Crystal record: Sb4SeO7 (P-1)

This crystal was derived from P4SeO7 (P-1) by replacing P by Sb.

Method
rev-vdW-DF2: plane-wave DFT (VASP), gave the structure
HSE06+D3(BJ): hybrid DFT (VASP), at the rev-vdW-DF2 geometry
r2SCAN+D3(BJ): meta-GGA DFT (VASP), at the rev-vdW-DF2 geometry

Computing times, on virtual CPUs of a shared AMD EPYC server
Method | k-points | One run
rev-vdW-DF2 (VASP) | 3×3×3 | 3.1 min on 4 CPUs
r2SCAN+D3(BJ) (VASP) | 3×3×3 | 5.5 min on 2 CPUs
r2SCAN-L (VASP) | 3×3×3 | 6.1 min on 2 CPUs
B3PW91 (VASP) | 2×2×1 | 3.2 min on 6 CPUs
HSE06+D3(BJ) (VASP) | 2×2×1 | 4.5 min on 6 CPUs
One run is the wall time to compute the 24-atom cell from scratch, at fixed geometry with those k-points, plus any analysis of its bands, orbitals and charges, which differs between methods.

An atom moved by 1.2 Å as the cell relaxed, so its bonds may not be those that it was built with. The cell's proportions changed by 43% as it relaxed. Spin-orbit coupling is left out of the properties listed below, though the crystal holds Sb.

Structure
data_Sb4SeO7
_symmetry_space_group_name_H-M 'P-1'
_symmetry_Int_Tables_number 2
_cell_length_a 6.601
_cell_length_b 6.677
_cell_length_c 9.505
_cell_angle_alpha 70.17
_cell_angle_beta 78.17
_cell_angle_gamma 79.88
loop_
_atom_site_label
_atom_site_fract_x
_atom_site_fract_y
_atom_site_fract_z
O1 0.3666 0.0588 0.5902
O2 0.0277 0.9797 0.1699
O3 0.3688 0.0744 0.9021
O4 0.2974 0.2642 0.1621
O5 0.0879 0.7411 0.6292
O6 0.016 0.3795 0.9198
O7 0.681 0.3149 0.172
Sb1 0.1767 0.2307 0.7427
Sb2 0.0018 0.2859 0.1517
Sb3 0.6002 0.2457 0.4166
Sb4 0.5469 0.2431 0.0033
Se1 0.3261 0.5961 0.3605

Properties
Property | Method and value
Band gap (eV) | rev-vdW-DF2 gives 0.12, HSE06+D3(BJ) gives 0.71, r2SCAN+D3(BJ) gives 0.26
Formation energy (eV/atom) | rev-vdW-DF2 gives −1.230
Volume per atom (Å³) | rev-vdW-DF2 gives 15.96

The hybrid B3PW91 in the program VASP disagrees on the band gap, giving 1.12 eV. The machine-learned potential MACE-MPA-0+D3(BJ) has no result, as it relaxes the crystal to another structure.